Relaxed structures: Ba2RuO4

Films of Ba2RuO4 with (001) faces were cut to different thicknesses. Each has the bulk's composition, and bare surfaces. Indices refer to the conventional cell of the ordered crystal (I4/mmm). The in-plane lattice was held at the bulk's, and all atoms relaxed.

Ba2RuO4 (I4/mmm), relaxed in PBE (CP2K):
{"group": "I4/mmm", "cell": {"a": 4.02, "c": 13.698}, "sites": [["Ba", "4e", 0, 0, 0.3548], ["O", "4c", 0, 0.5, 0], ["O", "4e", 0, 0, 0.1532], ["Ru", "2a", 0, 0, 0]]}

The (001) surface of Ba2RuO4 (I4/mmm), 6.7 Å film, relaxed in PBEsol (VASP):
7
Lattice="3.9343 0 0 0 3.9343 0 0 0 17.1233" pbc="T T F"
O 1.967 1.967 6.52
Ba 0 0 6.628
O 1.967 0 8.562
O 0 1.967 8.562
Ru 1.967 1.967 8.562
Ba 0 0 10.495
O 1.967 1.967 10.603

The (001) surface of Ba2RuO4 (I4/mmm), 6.7 Å film, relaxed in PBE (CP2K):
7
Lattice="4.0202 0 0 0 4.0202 0 0 0 17.1233" pbc="T T F"
O 2.01 2.01 6.484
Ba 0 0 6.576
O 2.01 0 8.562
O 0 2.01 8.562
Ru 2.01 2.01 8.562
Ba 0 0 10.547
O 2.01 2.01 10.639

The (001) surface of Ba2RuO4 (I4/mmm), 13.3 Å film, relaxed in PBEsol (VASP):
14
Lattice="3.9343 0 0 0 3.9343 0 0 0 23.7793" pbc="T T F"
O 1.967 1.967 6.515
Ba 0 0 6.624
O 1.967 0 8.542
O 0 1.967 8.542
Ru 1.967 1.967 8.55
Ba 0 0 10.506
O 1.967 1.967 10.625
O 0 0 13.155
Ba 1.967 1.967 13.274
Ru 0 0 15.229
O 1.967 0 15.237
O 0 1.967 15.237
Ba 1.967 1.967 17.155
O 0 0 17.264

The (001) surface of Ba2RuO4 (I4/mmm), 13.3 Å film, relaxed in PBE (CP2K):
14
Lattice="4.0202 0 0 0 4.0202 0 0 0 23.7793" pbc="T T F"
O 2.01 2.01 6.383
Ba 0 0 6.476
O 2.01 0 8.444
O 0 2.01 8.444
Ru 2.01 2.01 8.452
Ba 0 0 10.457
O 2.01 2.01 10.566
O 0 0 13.213
Ba 2.01 2.01 13.322
Ru 0 0 15.328
O 2.01 0 15.335
O 0 2.01 15.335
Ba 2.01 2.01 17.303
O 0 0 17.396

The (001) surface of Ba2RuO4 (I4/mmm), 20.0 Å film, relaxed in PBEsol (VASP):
21
Lattice="3.9343 0 0 0 3.9343 0 0 0 30.4353" pbc="T T F"
O 1.967 1.967 6.51
Ba 0 0 6.62
O 1.967 0 8.538
O 0 1.967 8.538
Ru 1.967 1.967 8.546
Ba 0 0 10.503
O 1.967 1.967 10.619
O 0 0 13.152
Ba 1.967 1.967 13.273
Ru 0 0 15.218
O 1.967 0 15.218
O 0 1.967 15.218
Ba 1.967 1.967 17.162
O 0 0 17.283
O 1.967 1.967 19.816
Ba 0 0 19.932
O 1.967 0 21.898
O 0 1.967 21.898
Ru 1.967 1.967 21.89
Ba 0 0 23.816
O 1.967 1.967 23.925

The (001) surface of Ba2RuO4 (I4/mmm), 20.0 Å film, relaxed in PBE (CP2K):
21
Lattice="4.0202 0 0 0 4.0202 0 0 0 30.4353" pbc="T T F"
O 2.01 2.01 6.286
Ba 0 0 6.38
O 2.01 0 8.348
O 0 2.01 8.348
Ru 2.01 2.01 8.355
Ba 0 0 10.361
O 2.01 2.01 10.467
O 0 0 13.114
Ba 2.01 2.01 13.226
Ru 0 0 15.218
O 2.01 0 15.218
O 0 2.01 15.218
Ba 2.01 2.01 17.21
O 0 0 17.321
O 2.01 2.01 19.968
Ba 0 0 20.075
O 2.01 0 22.087
O 0 2.01 22.087
Ru 2.01 2.01 22.08
Ba 0 0 24.055
O 2.01 2.01 24.15
